Relaxed structures: CsTlBr2

In CsTlBr2, every Tl atom was replaced by Rb, Ag or In. Each began in the structure of CsTlBr2, and the atoms and the lattice relaxed within its symmetry.

CsTlBr2 (R-3m), relaxed in LDA (Quantum ESPRESSO):
{"group": "R-3m", "cell": {"a": 4.741, "c": 23.271}, "sites": [["Br", "6c", 0, 0, 0.2419], ["Cs", "3a", 0, 0, 0], ["Tl", "3b", 0, 0, 0.5]]}

CsTlBr2 (R-3m), relaxed in r2SCAN+rVV10+SOC (our DFT code):
{"group": "R-3m", "cell": {"a": 4.882, "c": 23.801}, "sites": [["Br", "6c", 0, 0, 0.2418], ["Cs", "3a", 0, 0, 0], ["Tl", "3b", 0, 0, 0.5]]}

CsRbBr2 (R-3m), relaxed in r2SCAN+rVV10+SOC (our DFT code):
{"group": "R-3m", "cell": {"a": 4.957, "c": 24.499}, "sites": [["Br", "6c", 0, 0, 0.2448], ["Cs", "3a", 0, 0, 0], ["Rb", "3b", 0, 0, 0.5]]}

CsAgBr2 (R-3m), unstable to distortion according to a learned potential, relaxed in LDA (Quantum ESPRESSO):
{"group": "R-3m", "cell": {"a": 4.333, "c": 22.116}, "sites": [["Ag", "3b", 0, 0, 0.5], ["Br", "6c", 0, 0, 0.228], ["Cs", "3a", 0, 0, 0]]}

CsAgBr2 (R-3m), unstable to distortion according to a learned potential, relaxed in r2SCAN+rVV10+SOC (our DFT code):
{"group": "R-3m", "cell": {"a": 4.439, "c": 22.935}, "sites": [["Ag", "3b", 0, 0, 0.5], ["Br", "6c", 0, 0, 0.229], ["Cs", "3a", 0, 0, 0]]}

CsInBr2 (R-3m), relaxed in PBEsol (our DFT code):
{"group": "R-3m", "cell": {"a": 4.855, "c": 23.589}, "sites": [["Br", "6c", 0, 0, 0.2411], ["Cs", "3a", 0, 0, 0], ["In", "3b", 0, 0, 0.5]]}

CsInBr2 (R-3m), relaxed in LDA (Quantum ESPRESSO):
{"group": "R-3m", "cell": {"a": 4.744, "c": 23.107}, "sites": [["Br", "6c", 0, 0, 0.2412], ["Cs", "3a", 0, 0, 0], ["In", "3b", 0, 0, 0.5]]}

CsInBr2 (R-3m), relaxed in r2SCAN+rVV10+SOC (our DFT code):
{"group": "R-3m", "cell": {"a": 4.909, "c": 23.485}, "sites": [["Br", "6c", 0, 0, 0.2411], ["Cs", "3a", 0, 0, 0], ["In", "3b", 0, 0, 0.5]]}
